Relaxed structures: ZrNb3Fe8

In ZrNb3Fe8, one Zr atom in 4 was replaced by Ti, Mo or Hf. All runs used one cell of 48 atoms, in which the atoms and the lattice relaxed.

ZrNb3Fe8 (R3m), spin-polarized, relaxed in r2SCAN:
{"group": "R3m", "cell": {"a": 4.912, "c": 24.095}, "sites": [["Fe", "3a", 0, 0, 0.1878], ["Fe", "3a", 0, 0, 0.6882], ["Fe", "9b", 0, 0.5, 0.4383], ["Fe", "9b", 0.0001, 0.5, 0.9374], ["Nb", "3a", 0, 0, 0.3794], ["Nb", "3a", 0, 0, 0.501], ["Nb", "3a", 0, 0, 0.8725], ["Zr", "3a", 0, 0, 0]]}

ZrNb3Fe8 (R3m), spin-polarized, relaxed in PBEsol:
{"group": "R3m", "cell": {"a": 4.765, "c": 23.368}, "sites": [["Fe", "3a", 0, 0, 0.1877], ["Fe", "3a", 0, 0, 0.6881], ["Fe", "9b", 0.0013, 0.5006, 0.4389], ["Fe", "9b", 0.1672, 0.3344, 0.2703], ["Nb", "3a", 0, 0, 0.3777], ["Nb", "3a", 0, 0, 0.5008], ["Nb", "3a", 0, 0, 0.8737], ["Zr", "3a", 0, 0, 0.0003]]}

Ti substituting for Zr in ZrNb3Fe8 (R3m), 1 in 4, spin-polarized, relaxed in r2SCAN (doubtful):
{"group": "R3m", "cell": {"a": 9.799, "c": 24.034}, "sites": [["Fe", "3a", 0, 0, 0.3116], ["Fe", "3a", 0, 0, 0.8124], ["Fe", "9b", 0.0004, 0.5002, 0.8121], ["Fe", "9b", 0.0832, 0.1664, 0.2283], ["Fe", "9b", 0.0837, 0.1674, 0.7291], ["Fe", "9b", 0.1657, 0.0829, 0.8958], ["Fe", "9b", 0.167, 0.0835, 0.396], ["Fe", "9b", 0.168, 0.3361, 0.6451], ["Fe", "18c", 0.0002, 0.2482, 0.062], ["Fe", "18c", 0.0004, 0.2505, 0.5617], ["Nb", "3a", 0, 0, 0.1253], ["Nb", "3a", 0, 0, 0.4993], ["Nb", "3a", 0, 0, 0.6209], ["Nb", "9b", 0.006, 0.503, 0.622], ["Nb", "9b", 0.1669, 0.3337, 0.8325], ["Nb", "9b", 0.1669, 0.3339, 0.4606], ["Ti", "3a", 0, 0, 0.9999], ["Zr", "9b", 0.0003, 0.5002, 0.9998]]}

Ti substituting for Zr in ZrNb3Fe8 (R3m), 1 in 4, spin-polarized, relaxed in PBEsol:
{"group": "R3m", "cell": {"a": 9.505, "c": 23.301}, "sites": [["Fe", "3a", 0, 0, 0.1878], ["Fe", "3a", 0, 0, 0.6883], ["Fe", "9b", 0.0005, 0.5002, 0.1879], ["Fe", "9b", 0.0038, 0.5019, 0.6878], ["Fe", "9b", 0.0829, 0.1657, 0.1045], ["Fe", "9b", 0.0831, 0.1662, 0.6036], ["Fe", "9b", 0.1656, 0.0828, 0.7724], ["Fe", "9b", 0.1673, 0.0837, 0.2704], ["Fe", "18c", 0.0005, 0.2477, 0.9377], ["Fe", "18c", 0.084, 0.4165, 0.1056], ["Nb", "3a", 0, 0, 0.3773], ["Nb", "3a", 0, 0, 0.5008], ["Nb", "3a", 0, 0, 0.8763], ["Nb", "9b", 0.0009, 0.5004, 0.5004], ["Nb", "9b", 0.0012, 0.5006, 0.8739], ["Nb", "9b", 0.1705, 0.3409, 0.7097], ["Ti", "3a", 0, 0, 0], ["Zr", "9b", 0.167, 0.3339, 0.3339]]}

Mo substituting for Zr in ZrNb3Fe8 (R3m), 1 in 4, spin-polarized, relaxed in r2SCAN:
{"group": "R3m", "cell": {"a": 9.798, "c": 24.022}, "sites": [["Fe", "3a", 0, 0, 0.1879], ["Fe", "3a", 0, 0, 0.6886], ["Fe", "9b", 0.0009, 0.5005, 0.6881], ["Fe", "9b", 0.0832, 0.1663, 0.1049], ["Fe", "9b", 0.0834, 0.1669, 0.6041], ["Fe", "9b", 0.1657, 0.0828, 0.7719], ["Fe", "9b", 0.1664, 0.0832, 0.2707], ["Fe", "9b", 0.1673, 0.3346, 0.5212], ["Fe", "18c", 0.0001, 0.2508, 0.4383], ["Fe", "18c", 0.0003, 0.2494, 0.9378], ["Mo", "3a", 0, 0, 0.0006], ["Nb", "3a", 0, 0, 0.3793], ["Nb", "3a", 0, 0, 0.5005], ["Nb", "3a", 0, 0, 0.8791], ["Nb", "9b", 0.0009, 0.5004, 0.5008], ["Nb", "9b", 0.1672, 0.3343, 0.2062], ["Nb", "9b", 0.1747, 0.3494, 0.709], ["Zr", "9b", 0.1672, 0.3345, 0.3338]]}

Mo substituting for Zr in ZrNb3Fe8 (R3m), 1 in 4, spin-polarized, relaxed in PBEsol:
{"group": "R3m", "cell": {"a": 9.502, "c": 23.277}, "sites": [["Fe", "3a", 0, 0, 0.1879], ["Fe", "3a", 0, 0, 0.6885], ["Fe", "9b", 0.0006, 0.5003, 0.188], ["Fe", "9b", 0.0037, 0.5019, 0.688], ["Fe", "9b", 0.083, 0.166, 0.6036], ["Fe", "9b", 0.083, 0.166, 0.1043], ["Fe", "9b", 0.1654, 0.0827, 0.7725], ["Fe", "9b", 0.1673, 0.0837, 0.2704], ["Fe", "18c", 0.0003, 0.2473, 0.9376], ["Fe", "18c", 0.0842, 0.4166, 0.1057], ["Mo", "3a", 0, 0, 0.0003], ["Nb", "3a", 0, 0, 0.377], ["Nb", "3a", 0, 0, 0.5007], ["Nb", "3a", 0, 0, 0.8777], ["Nb", "9b", 0.0009, 0.5004, 0.5001], ["Nb", "9b", 0.0015, 0.5008, 0.8742], ["Nb", "9b", 0.1722, 0.3444, 0.7089], ["Zr", "9b", 0.1671, 0.3341, 0.3341]]}

Hf substituting for Zr in ZrNb3Fe8 (R3m), 1 in 4, spin-polarized, relaxed in r2SCAN:
{"group": "R3m", "cell": {"a": 9.816, "c": 24.08}, "sites": [["Fe", "3a", 0, 0, 0.3117], ["Fe", "3a", 0, 0, 0.8123], ["Fe", "9b", 0, 0.5, 0.8122], ["Fe", "9b", 0.0833, 0.1666, 0.2283], ["Fe", "9b", 0.0834, 0.1669, 0.7292], ["Fe", "9b", 0.1664, 0.0832, 0.8953], ["Fe", "9b", 0.1668, 0.0834, 0.396], ["Fe", "9b", 0.1672, 0.3344, 0.6451], ["Fe", "18c", 0.0001, 0.2501, 0.5617], ["Fe", "18c", 0.0002, 0.2494, 0.0625], ["Hf", "3a", 0, 0, 0.9999], ["Nb", "3a", 0, 0, 0.1269], ["Nb", "3a", 0, 0, 0.4989], ["Nb", "3a", 0, 0, 0.6206], ["Nb", "9b", 0.0001, 0.5, 0.499], ["Nb", "9b", 0.0012, 0.5006, 0.6209], ["Nb", "9b", 0.1667, 0.3335, 0.4608], ["Zr", "9b", 0.1667, 0.3334, 0.3334]]}

Hf substituting for Zr in ZrNb3Fe8 (R3m), 1 in 4, spin-polarized, relaxed in PBEsol:
{"group": "R3m", "cell": {"a": 9.529, "c": 23.371}, "sites": [["Fe", "3a", 0, 0, 0.3119], ["Fe", "3a", 0, 0, 0.8122], ["Fe", "9b", 0.083, 0.166, 0.2278], ["Fe", "9b", 0.0835, 0.1671, 0.7297], ["Fe", "9b", 0.166, 0.083, 0.3963], ["Fe", "9b", 0.1667, 0.3334, 0.1456], ["Fe", "9b", 0.1669, 0.0835, 0.8948], ["Fe", "9b", 0.1672, 0.3344, 0.6453], ["Fe", "18c", 0.0006, 0.2502, 0.5611], ["Fe", "18c", 0.0843, 0.4172, 0.7294], ["Hf", "3a", 0, 0, 0.9997], ["Nb", "3a", 0, 0, 0.1261], ["Nb", "3a", 0, 0, 0.4993], ["Nb", "3a", 0, 0, 0.6223], ["Nb", "9b", 0.0001, 0.5, 0.4992], ["Nb", "9b", 0.0003, 0.5002, 0.6224], ["Nb", "9b", 0.1667, 0.3334, 0.4596], ["Zr", "9b", 0.1667, 0.3334, 0.3331]]}
